Computed properties of Mg2SnTiO6 (Pmm2)

Mg2SnTiO6 was built from Sr2HfTiO6 (Pmm2; itself made from BaTiO3 by substitution) by replacing Hf by Sn, then replacing Sr by Mg.

We optimised the atoms and lattice with plane-wave PBEsol in our DFT code, keeping the symmetry. We then ran the hybrid HSEsol (our DFT code) on the result. For comparison we relaxed it with the machine-learned potential SevenNet-l3i5+D3(BJ).

Computing times, on virtual CPUs of a shared Intel Xeon (Granite Rapids) server
Method | k-points | One run
PBEsol (our DFT code) | 7×4×7 | 32 s on 1 CPU
r2SCAN (our DFT code) | 7×4×7 | 88 s on 1 CPU
HSEsol (our DFT code) | 4×2×4 | 2.5 min on 2 CPUs
SevenNet-l3i5+D3(BJ) | n/a | under 1 s on 1 CPU
One run is the wall time to compute the 10-atom cell from scratch, at fixed geometry with those k-points, plus any analysis of its bands, orbitals and charges, which differs between methods.

An atom moved by 0.9 Å as the cell relaxed, so its bonds may not be those that it was built with. The cell's proportions changed by 28% as it relaxed. A machine-learned potential finds that this structure, once disturbed, distorts and gains at least 209 meV per atom.

data_Mg2SnTiO6
_symmetry_space_group_name_H-M 'Pmm2'
_symmetry_Int_Tables_number 25
_cell_length_a 3.7
_cell_length_b 7.408
_cell_length_c 4.778
_cell_angle_alpha 90
_cell_angle_beta 90
_cell_angle_gamma 90
loop_
_atom_site_label
_atom_site_fract_x
_atom_site_fract_y
_atom_site_fract_z
O1 0.5 0 0.0283
O2 0 0.2456 0.0252
O3 0 0 0.5276
O4 0.5 0.5 0.0266
O5 0 0.5 0.4581
Ti1 0 0 0.8866
Mg1 0.5 0.2506 0.2214
Sn1 0 0.5 0.8595

Property | PBEsol | HSEsol | SevenNet-l3i5+D3(BJ)
Band gap (eV) | 2.34 | 3.80 | n/a
Formation energy (eV/atom) | −2.290 | n/a | −2.279
Volume per atom (Å³) | 13.10 | n/a | 13.23
Harmonic-mean electron mass (m_e) | 0.463 | n/a | n/a

In PBEsol the valence edge is mainly O p; the conduction edge is mainly O s, O p and Sn s. Local-orbital PBEsol in the program CP2K has no result, as it failed a test of convergence. The force field rigid-ion Morse has no result, as it relaxes the crystal to another structure.

At 0 K, PBEsol finds it unstable, with imaginary vibration at the zone centre (down to 125i cm⁻¹).